Crystal record: PdPtSi4 (Fdd2)

This crystal was modelled from PtGe2 (Pnnm) by replacing Ge by Si, then replacing 50% of the Pt by Pd in an ordered pattern.

r2SCAN: meta-GGA DFT (our DFT code), gave the structure
HSE06: hybrid DFT (our DFT code), relaxed for itself
PBEsol: plane-wave DFT (our DFT code), relaxed for itself
MACE-MPA-0: machine-learned potential, relaxed for itself

Computing times, on virtual CPUs of a shared AMD EPYC server
Method | k-points | One run
r2SCAN (our DFT code) | 7×7×7 | 2.9 min on 1 CPU
r2SCAN (VASP) | 7×7×7 | not given
PBEsol (our DFT code) | 7×7×7 | 1.8 min on 1 CPU
LAK (VASP) | 7×7×7 | not given
HSE06 (our DFT code) | 7×7×7 | 2.3 min on 8 CPUs
HISS (our DFT code) | 7×7×7 | 2.6 min on 8 CPUs
MACE-MPA-0 | n/a | under 1 s on 1 CPU
One run is the wall time to compute the 12-atom cell from scratch, at fixed geometry with those k-points, plus any analysis of its bands, orbitals and charges, which differs between methods.

HSE06 tends to make a metal's bands too wide and its moments too large, so a GGA is often nearer to measurement. The density of states is a broadened average over interpolated bands, and can be 20% or more from the value at the Fermi level itself. A review of the runs doubts the density of states, as the k-mesh, or the interpolation on it, may be too coarse.

The crystal is orthorhombic, Fdd2 (No. 43), with a = 11.370 Å, b = 12.002 Å, c = 5.600 Å. Its sites are Si 16b (0.0830, 0.1910, 0.002), 16b (0.0820, 0.1895, 0.498); Pd 8a (0, 0, 0.000); Pt 8a (0, 0, 0.500).

Property | r2SCAN | HSE06 | PBEsol | MACE-MPA-0
Formation energy (eV/atom) | −0.300 | −0.388 | −0.408 | −0.363
Volume per atom (Å³) | 15.92 | 15.72 | 15.66 | 16.21
Bulk modulus (GPa) | n/a | n/a | n/a | 158
Density of states within 0.4 eV of E_F (states/eV per atom) | 0.32 | 0.27 | 0.33 | n/a

It has no band gap in r2SCAN. It has none in HSE06 or HISS either. GAM in the program VASP disagrees on the formation energy, giving −0.123 eV/atom.

At 0 K, MACE-MPA-0 finds no imaginary vibration at the zone centre.